Relaxed structures: Ni3In

In Ni3In, one In atom in 6 was replaced by V, As or W. All runs used one cell of 24 atoms, in which the atoms and the lattice relaxed.

V substituting for In in Ni3In (P63/mmc), 1 in 6, spin-polarized, relaxed in PBEsol:
{"group": "R32", "cell": {"a": 9.008, "c": 12.486}, "sites": [["In", "6c", 0, 0, 0.3348], ["In", "9e", 0, 0.3316, 0.5], ["Ni", "9d", 0, 0.5135, 0], ["Ni", "9e", 0, 0.8189, 0.5], ["Ni", "18f", 0.0023, 0.8328, 0.838], ["Ni", "18f", 0.0104, 0.5121, 0.6664], ["V", "3a", 0, 0, 0]]}

V substituting for In in Ni3In (P63/mmc), 1 in 6, spin-polarized, relaxed in r2SCAN (doubtful):
{"group": "R32", "cell": {"a": 9.039, "c": 12.542}, "sites": [["In", "6c", 0, 0, 0.3351], ["In", "9e", 0, 0.3315, 0.5], ["Ni", "9d", 0, 0.5142, 0], ["Ni", "9e", 0, 0.818, 0.5], ["Ni", "18f", 0.0026, 0.8329, 0.838], ["Ni", "18f", 0.0107, 0.5126, 0.6664], ["V", "3a", 0, 0, 0]]}

As substituting for In in Ni3In (P63/mmc), 1 in 6, spin-polarized, relaxed in PBEsol:
{"group": "R32", "cell": {"a": 9.038, "c": 12.459}, "sites": [["As", "3b", 0, 0, 0.5], ["In", "6c", 0, 0, 0.1639], ["In", "9d", 0, 0.3301, 0], ["Ni", "9d", 0, 0.8167, 0], ["Ni", "9e", 0, 0.5132, 0.5], ["Ni", "18f", 0.0028, 0.8327, 0.3367], ["Ni", "18f", 0.0072, 0.5104, 0.1658]]}

As substituting for In in Ni3In (P63/mmc), 1 in 6, spin-polarized, relaxed in r2SCAN (doubtful):
{"group": "R32", "cell": {"a": 9.08, "c": 12.511}, "sites": [["As", "3b", 0, 0, 0.5], ["In", "6c", 0, 0, 0.1639], ["In", "9d", 0, 0.3299, 0], ["Ni", "9d", 0, 0.8157, 0], ["Ni", "9e", 0, 0.5132, 0.5], ["Ni", "18f", 0.0031, 0.8326, 0.3368], ["Ni", "18f", 0.0067, 0.5113, 0.1659]]}

W substituting for In in Ni3In (P63/mmc), 1 in 6, spin-polarized, relaxed in PBEsol:
{"group": "R32", "cell": {"a": 9.031, "c": 12.521}, "sites": [["In", "6c", 0, 0, 0.3347], ["In", "9e", 0, 0.3315, 0.5], ["Ni", "9d", 0, 0.5124, 0], ["Ni", "9e", 0, 0.82, 0.5], ["Ni", "18f", 0.0019, 0.8312, 0.8372], ["Ni", "18f", 0.0083, 0.5114, 0.6664], ["W", "3a", 0, 0, 0]]}

W substituting for In in Ni3In (P63/mmc), 1 in 6, spin-polarized, relaxed in r2SCAN (doubtful):
{"group": "R32", "cell": {"a": 9.061, "c": 12.561}, "sites": [["In", "6c", 0, 0, 0.1652], ["In", "9d", 0, 0.3315, 0], ["Ni", "9d", 0, 0.8194, 0], ["Ni", "9e", 0, 0.5131, 0.5], ["Ni", "18f", 0.0021, 0.8313, 0.3373], ["Ni", "18f", 0.0087, 0.5117, 0.1664], ["W", "3b", 0, 0, 0.5]]}
